Relaxed structures: Al5Sb2As3

In Al5Sb2As3, a fraction x of the Al atoms was replaced by Ga. Every composition used one cell of 10 atoms with 5 of these sites, and the atoms and the lattice relaxed.

Al3Ga2Sb2As3 (Cm), relaxed in r2SCAN:
{"group": "Cm", "cell": {"a": 13.762, "b": 4.15, "c": 10.147, "beta": 119.61}, "sites": [["Al", "2a", 0, 0, 0.0179], ["Al", "2a", 0.1101, 0.5, 0.4049], ["Al", "2a", 0.2096, 0, 0.7996], ["As", "2a", 0.0988, 0.5, 0.1545], ["As", "2a", 0.2001, 0, 0.5498], ["As", "2a", 0.2999, 0.5, 0.9449], ["Ga", "2a", 0.2877, 0.5, 0.1805], ["Ga", "2a", 0.3932, 0, 0.5979], ["Sb", "2a", 0.0031, 0, 0.7584], ["Sb", "2a", 0.3974, 0, 0.3417]]}

Al2Ga3Sb2As3 (Cm), relaxed in r2SCAN:
{"group": "Cm", "cell": {"a": 13.748, "b": 4.148, "c": 10.143, "beta": 119.6}, "sites": [["Al", "2a", 0.0004, 0, 0.0183], ["Al", "2a", 0.1103, 0.5, 0.4055], ["As", "2a", 0.0989, 0.5, 0.1548], ["As", "2a", 0.2006, 0, 0.5501], ["As", "2a", 0.3, 0.5, 0.945], ["Ga", "2a", 0.2083, 0, 0.7989], ["Ga", "2a", 0.2876, 0.5, 0.1799], ["Ga", "2a", 0.3936, 0, 0.5977], ["Sb", "2a", 0.003, 0, 0.7583], ["Sb", "2a", 0.3974, 0, 0.3413]]}

Al2Ga3Sb2As3 (Cm), relaxed in PBEsol:
{"group": "Cm", "cell": {"a": 13.716, "b": 4.142, "c": 10.118, "beta": 119.61}, "sites": [["Al", "2a", 0.3896, 0, 0.5943], ["Al", "2a", 0.4997, 0.5, 0.9815], ["As", "2a", 0.2004, 0, 0.0553], ["As", "2a", 0.2993, 0.5, 0.4496], ["As", "2a", 0.4009, 0, 0.8452], ["Ga", "2a", 0.1063, 0.5, 0.4023], ["Ga", "2a", 0.2124, 0, 0.8203], ["Ga", "2a", 0.2917, 0.5, 0.2009], ["Sb", "2a", 0.1027, 0.5, 0.659], ["Sb", "2a", 0.4969, 0.5, 0.2416]]}

AlGa4Sb2As3 (Cm), relaxed in r2SCAN:
{"group": "Cm", "cell": {"a": 13.737, "b": 4.147, "c": 10.14, "beta": 119.62}, "sites": [["Al", "2a", 0.0005, 0, 0.0187], ["As", "2a", 0.0991, 0.5, 0.155], ["As", "2a", 0.201, 0, 0.55], ["As", "2a", 0.3, 0.5, 0.9447], ["Ga", "2a", 0.109, 0.5, 0.4051], ["Ga", "2a", 0.2083, 0, 0.7985], ["Ga", "2a", 0.2879, 0.5, 0.1798], ["Ga", "2a", 0.3938, 0, 0.598], ["Sb", "2a", 0.0032, 0, 0.7586], ["Sb", "2a", 0.3973, 0, 0.3416]]}

AlGa4Sb2As3 (Cm), relaxed in PBEsol:
{"group": "Cm", "cell": {"a": 13.703, "b": 4.14, "c": 10.114, "beta": 119.63}, "sites": [["Al", "2a", 0.4995, 0.5, 0.981], ["As", "2a", 0.2005, 0, 0.0557], ["As", "2a", 0.2992, 0.5, 0.4501], ["As", "2a", 0.4007, 0, 0.8447], ["Ga", "2a", 0.1062, 0.5, 0.4021], ["Ga", "2a", 0.2121, 0, 0.8204], ["Ga", "2a", 0.2917, 0.5, 0.2016], ["Ga", "2a", 0.3909, 0, 0.5946], ["Sb", "2a", 0.1026, 0.5, 0.6587], ["Sb", "2a", 0.4967, 0.5, 0.2413]]}

Ga5Sb2As3 (Cm), relaxed in r2SCAN:
{"group": "Cm", "cell": {"a": 13.73, "b": 4.146, "c": 10.128, "beta": 119.6}, "sites": [["As", "2a", 0.0993, 0.5, 0.155], ["As", "2a", 0.2006, 0, 0.5498], ["As", "2a", 0.3001, 0.5, 0.945], ["Ga", "2a", 0.0003, 0, 0.0173], ["Ga", "2a", 0.1088, 0.5, 0.4047], ["Ga", "2a", 0.2089, 0, 0.799], ["Ga", "2a", 0.2879, 0.5, 0.18], ["Ga", "2a", 0.3935, 0, 0.5985], ["Sb", "2a", 0.0033, 0, 0.7588], ["Sb", "2a", 0.3973, 0, 0.3419]]}
